Relaxed structures: NbMo3S8

Biaxial strain was applied to NbMo3S8 in the (010) plane. Positive strain is tensile. Indices refer to the conventional cell of the ordered crystal (Imm2). On the hexagonal axes of the simpler crystal in which Nb and Mo aren't told apart, (010) is of the type {0001}. The atoms and the rest of the lattice relaxed, so that the only stress is the imposed one.

NbMo3S8 (Imm2), +0.8% biaxial strain in the (010) plane, relaxed in PBE+D3(BJ):
{"group": "Imm2", "cell": {"a": 3.217, "b": 23.801, "c": 5.575}, "sites": [["Mo", "2a", 0, 0, 0.3357], ["Mo", "4d", 0, 0.25, 0.6666], ["Nb", "2b", 0, 0.5, 0.3304], ["S", "4d", 0, 0.0662, 0.6622], ["S", "4d", 0, 0.1853, 0.3335], ["S", "4d", 0, 0.3147, 0.3332], ["S", "4d", 0, 0.435, 0.6715]]}

NbMo3S8 (Imm2), +1.6% biaxial strain in the (010) plane, relaxed in PBE+D3(BJ):
{"group": "Imm2", "cell": {"a": 3.243, "b": 23.751, "c": 5.62}, "sites": [["Mo", "2a", 0, 0, 0.3356], ["Mo", "4d", 0, 0.25, 0.6668], ["Nb", "2b", 0, 0.5, 0.3302], ["S", "4d", 0, 0.066, 0.6618], ["S", "4d", 0, 0.1855, 0.3336], ["S", "4d", 0, 0.3145, 0.3334], ["S", "4d", 0, 0.4353, 0.6715]]}

NbMo3S8 (Imm2), +2.4% biaxial strain in the (010) plane, relaxed in PBE+D3(BJ):
{"group": "Imm2", "cell": {"a": 3.268, "b": 23.698, "c": 5.664}, "sites": [["Mo", "2a", 0, 0, 0.6644], ["Mo", "4d", 0, 0.25, 0.3331], ["Nb", "2b", 0, 0.5, 0.6699], ["S", "4d", 0, 0.0657, 0.3384], ["S", "4d", 0, 0.1856, 0.6664], ["S", "4d", 0, 0.3143, 0.6665], ["S", "4d", 0, 0.4355, 0.3284]]}

NbMo3S8 (Imm2), +2.4% biaxial strain in the (010) plane, other dimensions held, relaxed in PBE+D3(BJ):
{"group": "Imm2", "cell": {"a": 3.268, "b": 23.854, "c": 5.664}, "sites": [["Mo", "2a", 0, 0, 0.6644], ["Mo", "4d", 0, 0.25, 0.3331], ["Nb", "2b", 0, 0.5, 0.67], ["S", "4d", 0, 0.0653, 0.3384], ["S", "4d", 0, 0.186, 0.6663], ["S", "4d", 0, 0.3139, 0.6665], ["S", "4d", 0, 0.4359, 0.3285]]}
